Tetragonal CaCrSe4 from first principles

CaCrSe4 was built from CaCrO4 (I41/amd) by replacing O by Se.

Structure relaxed by PBEsol in the program Quantum ESPRESSO. Also run on that structure: r2SCAN (VASP). Relaxed separately: the machine-learned potential PET-OMAD-S.

Computing times, on virtual CPUs of a shared server
Method | k-points | One run
PBEsol (Quantum ESPRESSO) | 5×5×5 | 2.1 min on 8 CPUs
r2SCAN (VASP) | 5×5×5 | not given
PET-OMAD-S | n/a | under 1 s on 1 CPU
One run is the wall time to compute the 12-atom cell from scratch, at fixed geometry with those k-points, plus any analysis of its bands, orbitals and charges, which differs between methods.

A machine-learned potential finds that this structure, once disturbed, distorts and gains at least 40 meV per atom. The properties listed below are for a state with no moment on Cr. The density of states is a broadened average over interpolated bands, and can be 20% or more from the value at the Fermi level itself.

Property | Method and value
Formation energy (eV/atom) | PBEsol gives −0.615
Volume per atom (Å³) | PBEsol gives 27.05, PET-OMAD-S gives 27.11
Density of states within 0.4 eV of E_F (states/eV per atom) | PBEsol gives 0.38, r2SCAN gives 0.31
Highest phonon at Γ (cm⁻¹) | PBEsol gives 409, PET-OMAD-S gives 407

It has no band gap in PBEsol, and the states at the Fermi level are mainly Se p and Cr d.

At 0 K, PBEsol finds it unstable, with imaginary vibration at the zone centre (down to 36i cm⁻¹).

{"space_group": "I41/amd (No. 141, origin choice 1)", "abc_angstrom": [9.405, 9.405, 7.34], "angles": [90, 90, 90], "sites": [["Se", "16h", 0.3102, 0, 0.0776], ["Ca", "4a", 0, 0, 0], ["Cr", "4b", 0, 0, 0.5]]}